Orthorhombic Sc2OS2 from first principles

Sc2OS2 was derived from Bi2OS2 (Cmc21) by replacing Bi by As, then replacing As by Sc.

We optimised the atoms and lattice with plane-wave r2SCAN+D3(BJ) in our DFT code, keeping the symmetry. For comparison we relaxed it with the hybrid HSE06+D3(BJ) (our DFT code), rVV10 (our DFT code) and the machine-learned potential MACE-MPA-0+D3(BJ).

Computing times, on virtual CPUs of a shared Intel Xeon server
Method | k-points | One run
r2SCAN+D3(BJ) (our DFT code) | 7×3×7 | 1.8 min on 1 CPU
rVV10 (our DFT code) | 7×3×7 | 88 s on 1 CPU
r2SCAN (VASP) | 7×3×7 | not given
HISS (our DFT code) | 4×2×4 | 1.9 min on 1 CPU
HSE06+D3(BJ) (our DFT code) | 6×3×6 | 2.9 min on 2 CPUs
MACE-MPA-0+D3(BJ) | n/a | 1 s on 1 CPU
One run is the wall time to compute the 10-atom cell from scratch, at fixed geometry with those k-points, plus any analysis of its bands, orbitals and charges, which differs between methods. Semilocal runs correct the energies, forces and stresses of HSE06+D3(BJ) (our DFT code) for a coarse k-mesh, and a single run's time leaves them out.

The formation energy's elemental references include the S8 molecule. HSE06+D3(BJ) (our DFT code): In tests on layered crystals, this functional made a layer's own lattice about 1% too small, and put the layers about 3% too close. The HSE06+D3(BJ) k-mesh is coarse, which can put its gap about 0.05 eV off.

The crystal is orthorhombic (Cmc21). Its primitive cell in extended XYZ format, in Å:
10
Lattice="3.5163 0 0 0 0 6.6653 1.7581 -6.8903 0" pbc="T T T"
O 1.758 -5.6 1.352
O 3.516 -1.291 4.685
S 1.758 -2.836 0.045
S 3.516 -4.054 3.377
S 1.758 -0.766 2.261
S 3.516 -6.124 5.594
Sc 1.758 -6.214 3.499
Sc 3.516 -0.677 0.166
Sc 1.758 -2.28 4.271
Sc 3.516 -4.61 0.938

Property | r2SCAN+D3(BJ) | HSE06+D3(BJ) | rVV10 | MACE-MPA-0+D3(BJ)
Band gap (eV) | 2.08 | 2.72 | 1.72 | n/a
Formation energy (eV/atom) | −2.760 | −2.779 | −2.561 | −2.572
Volume per atom (Å³) | 16.15 | 15.67 | 16.71 | 16.00
Bulk modulus (GPa) | n/a | 120 | 102 | 109
Harmonic-mean electron mass (m_e) | 0.819 | n/a | 0.866 | n/a
Harmonic-mean hole mass (m_e) | 1.00 | n/a | 0.82 | n/a
Shear modulus (GPa) | n/a | 56 | 44 | 50

In r2SCAN+D3(BJ) the gap is indirect; the valence edge is mainly S p; the conduction edge is mainly Sc d.

At 0 K, r2SCAN+D3(BJ) finds no imaginary vibration at the zone centre.